Relaxed structures: La3Rh2AgIn3

One point defect at a time was put into La3Rh2AgIn3: La-on-In antisite; La vacancy; Rh-on-La antisite. The perfect cell has 27 atoms. Its lattice was held, and the atoms relaxed.

La3Rh2AgIn3 (P31m), relaxed in PBEsol:
{"group": "P31m", "cell": {"a": 7.556, "c": 4.205}, "sites": [["Ag", "1a", 0, 0, 0.0001], ["In", "3c", 0, 0.7476, 0.4998], ["La", "3c", 0, 0.4213, 0.9994], ["Rh", "2b", "1/3", "2/3", 0.5011]]}

La3Rh2AgIn3 (P31m), relaxed in r2SCAN:
{"group": "P31m", "cell": {"a": 7.657, "c": 4.247}, "sites": [["Ag", "1a", 0, 0, 0.0001], ["In", "3c", 0, 0.7479, 0.4998], ["La", "3c", 0, 0.4215, 0.9994], ["Rh", "2b", "1/3", "2/3", 0.5011]]}

A neutral La-on-In antisite in La3Rh2AgIn3 (P31m), 27-atom cell, relaxed in PBEsol:
27
Lattice="7.5562 0 4.2049 -3.7781 6.5438 4.2049 -3.7781 -6.5438 4.2049" pbc="T T T"
In 0.993 -1.583 2.121
In 0.993 1.583 2.121
La -1.581 -2.772 4.196
Ag 7.52 0 4.219
La -1.581 2.772 4.196
Ag -0.038 0 4.266
La 3.125 0 4.404
Rh 0.01 -4.37 6.302
Rh -3.816 -2.229 6.283
In 1.009 -1.708 6.297
In 5.665 0 6.299
In 1.009 1.708 6.297
Rh -3.816 2.229 6.283
Rh 0.01 4.37 6.302
Rh 3.815 -2.196 6.352
In -1.916 0 6.385
Rh 3.815 2.196 6.352
La -4.517 0 8.212
La -1.505 -2.842 8.308
Ag 0.095 0 8.329
La -1.505 2.842 8.308
La 3.228 0 8.427
La 2.267 -3.723 8.517
La 2.267 3.723 8.517
La -2.193 0 10.417
In 0.878 -1.625 10.499
In 0.878 1.625 10.499

A neutral La-on-In antisite in La3Rh2AgIn3 (P31m), 27-atom cell, relaxed in r2SCAN:
27
Lattice="7.6568 0 4.2474 -3.8284 6.631 4.2474 -3.8284 -6.631 4.2474" pbc="T T T"
In 1.025 -1.583 2.136
In -1.906 0 2.123
In 1.025 1.583 2.136
La -1.596 -2.811 4.226
La -1.596 2.811 4.226
Ag -0.029 0 4.324
Ag 7.604 0 4.257
La 3.167 0 4.499
Rh -3.866 -2.274 6.335
Rh -3.866 2.274 6.335
Rh 0.017 -4.444 6.37
Rh 3.869 -2.221 6.427
In 1.025 -1.753 6.369
In 1.025 1.753 6.369
Rh 3.869 2.221 6.427
Rh 0.017 4.444 6.37
In -1.934 0 6.453
La -4.594 0 8.25
La -1.522 -2.892 8.374
Ag 0.091 0 8.405
La -1.522 2.892 8.374
La 3.275 0 8.514
La 2.31 -3.77 8.625
La 2.31 3.77 8.625
La -2.284 0 10.521
In 0.871 -1.643 10.598
In 0.871 1.643 10.598

A neutral La vacancy in La3Rh2AgIn3 (P31m), 27-atom cell, relaxed in PBEsol:
26
Lattice="7.5562 0 4.2049 -3.7781 6.5438 4.2049 -3.7781 -6.5438 4.2049" pbc="T T T"
In 1.014 -1.534 2.15
In -1.775 0 2.075
In 1.014 1.534 2.15
La -1.529 -2.819 4.277
La 3.16 0 4.349
La -1.529 2.819 4.277
Ag -0.093 0 4.363
Rh -3.655 -2.42 6.163
Rh -3.655 2.42 6.163
Rh 3.82 -2.165 6.289
Rh 3.82 2.165 6.289
Rh -0.053 -4.152 6.464
In 0.961 -1.574 6.467
In 0.961 1.574 6.467
Rh -0.053 4.152 6.464
In -2.285 0 6.637
La 2.285 -3.953 8.257
Ag -7.056 0 8.271
La 2.285 3.953 8.257
La 3.281 0 8.353
La -1.596 -2.815 8.523
La -1.596 2.815 8.523
Ag -0.125 0 8.617
In -3.156 0 9.653
In 1.188 -1.712 10.403
In 1.188 1.712 10.403

A neutral La vacancy in La3Rh2AgIn3 (P31m), 27-atom cell, relaxed in r2SCAN:
26
Lattice="7.6568 0 4.2474 -3.8284 6.631 4.2474 -3.8284 -6.631 4.2474" pbc="T T T"
In -1.784 0 2.103
In 1.008 -1.545 2.194
In 1.008 1.545 2.194
La -1.565 -2.859 4.347
La -1.565 2.859 4.347
Ag -0.111 0 4.438
La 3.186 0 4.426
Rh -3.702 -2.474 6.213
Rh -3.702 2.474 6.213
Rh 3.855 -2.215 6.343
Rh 3.855 2.215 6.343
Rh -0.069 -4.207 6.526
In 0.98 -1.621 6.522
In 0.98 1.621 6.522
Rh -0.069 4.207 6.526
In -2.434 0 6.755
La 2.327 -4.037 8.313
Ag -6.985 0 8.346
La 2.327 4.037 8.313
La 3.323 0 8.403
La -1.612 -2.836 8.602
La -1.612 2.836 8.602
Ag -0.091 0 8.673
In -3.231 0 9.793
In 1.23 -1.746 10.481
In 1.23 1.746 10.481

A neutral Rh-on-La antisite in La3Rh2AgIn3 (P31m), 27-atom cell, relaxed in PBEsol:
27
Lattice="7.5562 0 4.2049 -3.7781 6.5438 4.2049 -3.7781 -6.5438 4.2049" pbc="T T T"
In -1.875 0 2.121
Ag 0.118 0 4.139
La -1.428 -2.729 4.192
La -1.428 2.729 4.192
La 3.257 0 4.266
In -2.627 -5.03 6.094
In -2.627 5.03 6.094
Rh 0.032 -4.131 6.32
Rh -3.638 -2.451 6.266
Rh -3.638 2.451 6.266
Rh 0.032 4.131 6.32
Rh 3.878 -2.286 6.351
In 1.011 -1.526 6.366
In 1.011 1.526 6.366
Rh 3.878 2.286 6.351
In -2.558 0 6.936
La 2.2 -3.739 8.38
Rh -5.047 0 8.384
La 3.273 0 8.422
La 2.2 3.739 8.38
La -1.515 -2.84 8.479
La -1.515 2.84 8.479
Ag -0.01 0 8.553
In -2.568 0 9.978
In 1.204 -1.565 10.629
In 1.204 1.565 10.629
Ag -0.38 0 12.371

A neutral Rh-on-La antisite in La3Rh2AgIn3 (P31m), 27-atom cell, relaxed in r2SCAN:
27
Lattice="7.6568 0 4.2474 -3.8284 6.631 4.2474 -3.8284 -6.631 4.2474" pbc="T T T"
In -1.885 0 2.145
La -1.439 -2.762 4.235
Ag 0.146 0 4.169
La -1.439 2.762 4.235
La 3.315 0 4.333
In -2.639 -5.095 6.163
In -2.639 5.095 6.163
Rh -3.675 -2.507 6.314
Rh -3.675 2.507 6.314
Rh 0.043 -4.163 6.397
Rh 3.945 -2.343 6.414
In 1.041 -1.545 6.425
In 1.041 1.545 6.425
Rh 3.945 2.343 6.414
Rh 0.043 4.163 6.397
In -2.714 0 7.041
La 2.239 -3.789 8.462
Rh -5.193 0 8.475
La 3.314 0 8.48
La 2.239 3.789 8.462
La -1.52 -2.86 8.568
Ag -0.018 0 8.635
La -1.52 2.86 8.568
In -2.683 0 10.058
In 1.238 -1.576 10.737
In 1.238 1.576 10.737
Ag -0.406 0 12.487
